Relaxed structures: HgSe

In HgSe, a fraction x of the Hg atoms was replaced by Zn. Every composition used one cell of 8 atoms with 4 of these sites, and the atoms and the lattice relaxed.

HgSe (P42/mnm), relaxed in AM05 (VASP):
{"group": "P4_2/mnm", "cell": {"a": 7.549, "c": 4.341}, "sites": [["Hg", "4f", 0.1836, 0.1836, 0], ["Se", "4g", 0.1767, 0.8233, 0]]}

HgSe (P42/mnm), relaxed in LDA (CP2K):
{"group": "P4_2/mnm", "cell": {"a": 7.436, "c": 4.296}, "sites": [["Hg", "4f", 0.1839, 0.1839, 0], ["Se", "4g", 0.1768, 0.8232, 0]]}

ZnHg3Se4 (Amm2), relaxed in r2SCAN (our DFT code):
{"group": "Amm2", "cell": {"a": 4.272, "b": 10.671, "c": 10.242}, "sites": [["Hg", "2a", 0, 0, 0.8234], ["Hg", "4e", 0.5, 0.182, 0.4925], ["Se", "2b", 0.5, 0, 0.3042], ["Se", "2b", 0.5, 0, 0.6772], ["Se", "4d", 0, 0.1749, 0.0155], ["Zn", "2a", 0, 0, 0.1791]]}

ZnHg3Se4 (Amm2), relaxed in PBEsol (our DFT code):
{"group": "Amm2", "cell": {"a": 4.23, "b": 10.607, "c": 10.191}, "sites": [["Hg", "2a", 0, 0, 0.8228], ["Hg", "4e", 0.5, 0.1824, 0.4934], ["Se", "2b", 0.5, 0, 0.3063], ["Se", "2b", 0.5, 0, 0.6755], ["Se", "4d", 0, 0.1735, 0.0143], ["Zn", "2a", 0, 0, 0.18]]}

ZnHg3Se4 (Amm2), relaxed in vdW-DF3-opt2 (Quantum ESPRESSO):
{"group": "Amm2", "cell": {"a": 4.293, "b": 10.709, "c": 10.253}, "sites": [["Hg", "2a", 0, 0, 0.8224], ["Hg", "4e", 0.5, 0.1832, 0.4922], ["Se", "2b", 0.5, 0, 0.3048], ["Se", "2b", 0.5, 0, 0.6759], ["Se", "4d", 0, 0.174, 0.0159], ["Zn", "2a", 0, 0, 0.1807]]}

ZnHg3Se4 (Amm2), relaxed in LDA (CP2K):
{"group": "Amm2", "cell": {"a": 4.201, "b": 10.518, "c": 10.093}, "sites": [["Hg", "2a", 0, 0, 0.823], ["Hg", "4e", 0.5, 0.1825, 0.4929], ["Se", "2b", 0.5, 0, 0.306], ["Se", "2b", 0.5, 0, 0.6753], ["Se", "4d", 0, 0.1736, 0.0148], ["Zn", "2a", 0, 0, 0.1803]]}

ZnHgSe2 (Cmmm), relaxed in PBEsol (our DFT code):
{"group": "Cmmm", "cell": {"a": 9.787, "b": 10.597, "c": 4.138}, "sites": [["Hg", "4j", 0, 0.3193, 0.5], ["Se", "4h", 0.1931, 0.5, 0.5], ["Se", "4i", 0, 0.1689, 0], ["Zn", "4g", 0.1745, 0, 0]]}

ZnHgSe2 (Cmmm), relaxed in AM05 (VASP):
{"group": "Cmmm", "cell": {"a": 9.859, "b": 10.632, "c": 4.153}, "sites": [["Hg", "4j", 0, 0.3194, 0.5], ["Se", "4h", 0.193, 0.5, 0.5], ["Se", "4i", 0, 0.1685, 0], ["Zn", "4g", 0.1744, 0, 0]]}

ZnHgSe2 (Cmmm), relaxed in vdW-DF3-opt2 (Quantum ESPRESSO):
{"group": "Cmmm", "cell": {"a": 9.813, "b": 10.735, "c": 4.189}, "sites": [["Hg", "4j", 0, 0.3186, 0.5], ["Se", "4h", 0.1941, 0.5, 0.5], ["Se", "4i", 0, 0.1688, 0], ["Zn", "4g", 0.1749, 0, 0]]}

ZnHgSe2 (Cmmm), relaxed in LDA (CP2K):
{"group": "Cmmm", "cell": {"a": 9.679, "b": 10.526, "c": 4.112}, "sites": [["Hg", "4j", 0, 0.3191, 0.5], ["Se", "4h", 0.1933, 0.5, 0.5], ["Se", "4i", 0, 0.1689, 0], ["Zn", "4g", 0.1747, 0, 0]]}

Zn3HgSe4 (Amm2), relaxed in r2SCAN (our DFT code):
{"group": "Amm2", "cell": {"a": 4.098, "b": 9.808, "c": 10.186}, "sites": [["Hg", "2b", 0.5, 0, 0.675], ["Se", "2a", 0, 0, 0.1877], ["Se", "2a", 0, 0, 0.8319], ["Se", "4e", 0.5, 0.1916, 0.4864], ["Zn", "2b", 0.5, 0, 0.3219], ["Zn", "4d", 0, 0.1743, 0.0054]]}

Zn3HgSe4 (Amm2), relaxed in PBEsol (our DFT code):
{"group": "Amm2", "cell": {"a": 4.069, "b": 9.764, "c": 10.129}, "sites": [["Hg", "2b", 0.5, 0, 0.6754], ["Se", "2a", 0, 0, 0.1865], ["Se", "2a", 0, 0, 0.8326], ["Se", "4e", 0.5, 0.1902, 0.4868], ["Zn", "2b", 0.5, 0, 0.3213], ["Zn", "4d", 0, 0.175, 0.0054]]}

Zn3HgSe4 (Amm2), relaxed in vdW-DF3-opt2 (Quantum ESPRESSO):
{"group": "Amm2", "cell": {"a": 4.111, "b": 9.809, "c": 10.208}, "sites": [["Hg", "2b", 0.5, 0, 0.6757], ["Se", "2a", 0, 0, 0.1871], ["Se", "2a", 0, 0, 0.833], ["Se", "4e", 0.5, 0.191, 0.4859], ["Zn", "2b", 0.5, 0, 0.3207], ["Zn", "4d", 0, 0.1754, 0.0059]]}

Zn3HgSe4 (Amm2), relaxed in LDA (CP2K):
{"group": "Amm2", "cell": {"a": 4.04, "b": 9.674, "c": 10.039}, "sites": [["Hg", "2b", 0.5, 0, 0.6754], ["Se", "2a", 0, 0, 0.1866], ["Se", "2a", 0, 0, 0.8328], ["Se", "4e", 0.5, 0.1904, 0.4864], ["Zn", "2b", 0.5, 0, 0.3211], ["Zn", "4d", 0, 0.1753, 0.0057]]}
